Relaxed structures: Mo3Al2C

Biaxial strain was applied to Mo3Al2C in the (110) plane. Positive strain is tensile. The atoms and the rest of the lattice relaxed, so that the only stress is the imposed one.

Mo3Al2C (P4132), relaxed in r2SCAN (VASP):
{"group": "P4_132", "cell": {"a": 6.857}, "sites": [["Al", "8c", 0.0668, 0.0668, 0.0668], ["C", "4a", 0.125, 0.625, 0.875], ["Mo", "12d", 0.0485, 0.875, 0.7015]]}

Mo3Al2C (P4132), -1.5% biaxial strain in the (110) plane, relaxed in r2SCAN (VASP):
{"group": "C222_1", "cell": {"a": 9.552, "b": 9.827, "c": 6.754}, "sites": [["Al", "8c", 0.1252, 0.192, 0.6909], ["Al", "8c", 0.191, 0.3763, 0.4426], ["C", "4a", 0.1251, 0.5, 0], ["C", "4b", 0, 0.1273, 0.25], ["Mo", "4a", 0.0472, 0, 0], ["Mo", "4b", 0, 0.4508, 0.75], ["Mo", "8c", 0.0894, 0.2893, 0.0781], ["Mo", "8c", 0.2123, 0.087, 0.325]]}

Mo3Al2C (P4132), -1.5% biaxial strain in the (110) plane, relaxed in PBEsol (VASP):
{"group": "C222_1", "cell": {"a": 9.507, "b": 9.781, "c": 6.722}, "sites": [["Al", "8c", 0.1252, 0.1913, 0.6901], ["Al", "8c", 0.1905, 0.3763, 0.442], ["C", "4a", 0.1254, 0.5, 0], ["C", "4b", 0, 0.1271, 0.25], ["Mo", "4a", 0.047, 0, 0], ["Mo", "4b", 0, 0.4513, 0.75], ["Mo", "8c", 0.0883, 0.2893, 0.0775], ["Mo", "8c", 0.2119, 0.0873, 0.3257]]}

Mo3Al2C (P4132), +1.5% biaxial strain in the (110) plane, relaxed in r2SCAN (VASP):
{"group": "C222_1", "cell": {"a": 9.568, "b": 9.843, "c": 6.96}, "sites": [["Al", "8c", 0.1269, 0.3067, 0.3082], ["Al", "8c", 0.1926, 0.1244, 0.556], ["C", "4a", 0.1193, 0, 0], ["C", "4b", 0, 0.373, 0.75], ["Mo", "4a", 0.0452, 0.5, 0], ["Mo", "4b", 0, 0.0534, 0.25], ["Mo", "8c", 0.09, 0.2087, 0.9143], ["Mo", "8c", 0.2155, 0.4229, 0.679]]}

Mo3Al2C (P4132), +1.5% biaxial strain in the (110) plane, relaxed in PBEsol (VASP):
{"group": "C222_1", "cell": {"a": 9.525, "b": 9.796, "c": 6.927}, "sites": [["Al", "8c", 0.1267, 0.3074, 0.3094], ["Al", "8c", 0.1919, 0.1244, 0.5568], ["C", "4a", 0.1197, 0, 0], ["C", "4b", 0, 0.3732, 0.75], ["Mo", "4a", 0.0453, 0.5, 0], ["Mo", "4b", 0, 0.0528, 0.25], ["Mo", "8c", 0.0895, 0.2087, 0.9149], ["Mo", "8c", 0.215, 0.4221, 0.6782]]}

Mo3Al2C (P4132), +3% biaxial strain in the (110) plane, relaxed in r2SCAN (VASP):
{"group": "C222_1", "cell": {"a": 9.464, "b": 9.988, "c": 7.063}, "sites": [["Al", "8c", 0.1279, 0.3055, 0.309], ["Al", "8c", 0.1933, 0.1238, 0.5546], ["C", "4a", 0.116, 0, 0], ["C", "4b", 0, 0.3732, 0.75], ["Mo", "4a", 0.0439, 0.5, 0], ["Mo", "4b", 0, 0.0556, 0.25], ["Mo", "8c", 0.0894, 0.2076, 0.9102], ["Mo", "8c", 0.217, 0.4266, 0.6797]]}

Mo3Al2C (P4132), +3% biaxial strain in the (110) plane, relaxed in PBEsol (VASP):
{"group": "C222_1", "cell": {"a": 9.417, "b": 9.941, "c": 7.03}, "sites": [["Al", "8c", 0.1277, 0.3063, 0.3107], ["Al", "8c", 0.1927, 0.1238, 0.5555], ["C", "4a", 0.1161, 0, 0], ["C", "4b", 0, 0.3734, 0.75], ["Mo", "4a", 0.0439, 0.5, 0], ["Mo", "4b", 0, 0.0552, 0.25], ["Mo", "8c", 0.0891, 0.2076, 0.9109], ["Mo", "8c", 0.2166, 0.4261, 0.679]]}

Mo3Al2C (P4132), +3% biaxial strain in the (110) plane, other dimensions held, relaxed in r2SCAN (VASP):
{"group": "C222_1", "cell": {"a": 9.697, "b": 9.988, "c": 7.063}, "sites": [["Al", "8c", 0.1275, 0.3054, 0.3053], ["Al", "8c", 0.1938, 0.124, 0.5533], ["C", "4a", 0.1179, 0, 0], ["C", "4b", 0, 0.3726, 0.75], ["Mo", "4a", 0.0432, 0.5, 0], ["Mo", "4b", 0, 0.0545, 0.25], ["Mo", "8c", 0.0912, 0.2066, 0.9069], ["Mo", "8c", 0.2165, 0.4269, 0.6795]]}

Mo3Al2C (P4132), +3% biaxial strain in the (110) plane, other dimensions held, relaxed in PBEsol (VASP):
{"group": "C222_1", "cell": {"a": 9.652, "b": 9.941, "c": 7.03}, "sites": [["Al", "8c", 0.1273, 0.3062, 0.3072], ["Al", "8c", 0.1929, 0.124, 0.5544], ["C", "4a", 0.1184, 0, 0], ["C", "4b", 0, 0.3727, 0.75], ["Mo", "4a", 0.0432, 0.5, 0], ["Mo", "4b", 0, 0.0537, 0.25], ["Mo", "8c", 0.0906, 0.2068, 0.9083], ["Mo", "8c", 0.2159, 0.426, 0.6788]]}
